Computed properties of In4PAs3 (R3m)

The starting structure is that of InAs (F-43m), with 1/4 of the As replaced by P in one ordered arrangement.

How was it computed?
PBEsol: plane-wave DFT (VASP), gave the structure
PET-OMAD-S: machine-learned potential, relaxed for itself
LAK: meta-GGA DFT (VASP), at the PBEsol geometry

Computing times, on virtual CPUs of a shared server
Method | k-points | One run
PBEsol (VASP) | 6×6×6 | 2.9 min on 1 CPU
LAK (VASP) | 6×6×6 | 7.4 min on 2 CPUs
PET-OMAD-S | n/a | under 1 s on 1 CPU
One run is the wall time to compute the 8-atom cell from scratch, at fixed geometry with those k-points, plus any analysis of its bands, orbitals and charges, which differs between methods.

The formation energy's elemental references include orthorhombic P.

Where are the atoms?
data_In4PAs3
_symmetry_space_group_name_H-M 'R3m'
_symmetry_Int_Tables_number 160
_cell_length_a 4.271
_cell_length_b 4.271
_cell_length_c 41.808
_cell_angle_alpha 90
_cell_angle_beta 90
_cell_angle_gamma 120
loop_
_atom_site_label
_atom_site_fract_x
_atom_site_fract_y
_atom_site_fract_z
P1 0 0 0.0003
As1 0 0 0.7488
As2 0 0 0.4999
As3 0 0 0.251
In1 0 0 0.6857
In2 0 0 0.4369
In3 0 0 0.1881
In4 0 0 0.9392

What does the calculation predict?
Property | Method and value
Band gap (eV) | PBEsol gives 0.00, LAK gives 0.78
Formation energy (eV/atom) | PBEsol gives −0.189, PET-OMAD-S gives −0.194
Volume per atom (Å³) | PBEsol gives 27.52, PET-OMAD-S gives 27.52
Bulk modulus (GPa) | PET-OMAD-S gives 55
Harmonic-mean electron mass (m_e) | LAK gives 0.055
Harmonic-mean hole mass (m_e) | LAK gives 0.13

It has no band gap in PBEsol.

What has been measured?
The measured band gap is 0.611 eV at 0 K (Wei, 2011; on samples of about this composition whose sites are disordered), while PBEsol gives 0.00 eV.

What is known of its stability?
At 0 K, PBEsol finds no imaginary vibration at the zone centre.